Tetragonal HfAuIn from first principles

The starting structure is a calculated one from the Alexandria database (agm003082559).

How was it computed?
Our DFT code relaxed the cell in r2SCAN, with our DFT code's soft PAW datasets, plane waves to 500 eV, Gaussian smearing of 0.1 eV. A copy was also relaxed with PBEsol (our DFT code) and the machine-learned potential PET-OMat-S.

Computing times, on virtual CPUs of a shared Intel Xeon server
Method | k-points | One run
r2SCAN (our DFT code) | 11×11×11 | 1.9 min on 2 CPUs
r2SCAN (VASP) | 11×11×11 | not given
PBEsol (our DFT code) | 11×11×11 | 2.6 min on 1 CPU
r2SCAN+SOC (our DFT code) | 11×11×11 | 3.7 min on 2 CPUs
HSE06 (our DFT code) | 10×10×10 | 84 s on 16 CPUs
HSE12 (our DFT code) | 10×10×10 | 81 s on 16 CPUs
PET-OMat-S | n/a | under 1 s on 1 CPU
One run is the wall time to compute the 6-atom cell from scratch, at fixed geometry with those k-points, plus any analysis of its bands, orbitals and charges, which differs between methods.

The density of states is a broadened average over interpolated bands, and can be 20% or more from the value at the Fermi level itself.

Where are the atoms?
Tetragonal, I4/mmm (No. 139), with a = 3.404 Å, c = 22.549 Å
In 4e (0, 0, 0.0622)
Hf 4e (0, 0, 0.2078)
Au 4e (0, 0, 0.3617)

What does the calculation predict?
Property | Method and value
Formation energy (eV/atom) | r2SCAN gives −0.407, PBEsol gives −0.371, PET-OMat-S gives −0.365
Volume per atom (Å³) | r2SCAN gives 21.78, PBEsol gives 21.31, PET-OMat-S gives 22.32
Bulk modulus (GPa) | PBEsol gives 102, PET-OMat-S gives 77
Density of states at E_F (states/eV per atom) | r2SCAN gives 0.25, PBEsol gives 0.29
Shear modulus (GPa) | PBEsol gives 37, PET-OMat-S gives 22
Debye temperature from elasticity (K) | PBEsol gives 207, PET-OMat-S gives 161
Highest phonon at Γ (cm⁻¹) | PBEsol gives 188, PET-OMat-S gives 174

It has no band gap in r2SCAN. It has none in HSE06 or HSE12 either.

What is known of its stability?
At 0 K, PBEsol finds no imaginary vibration at the zone centre.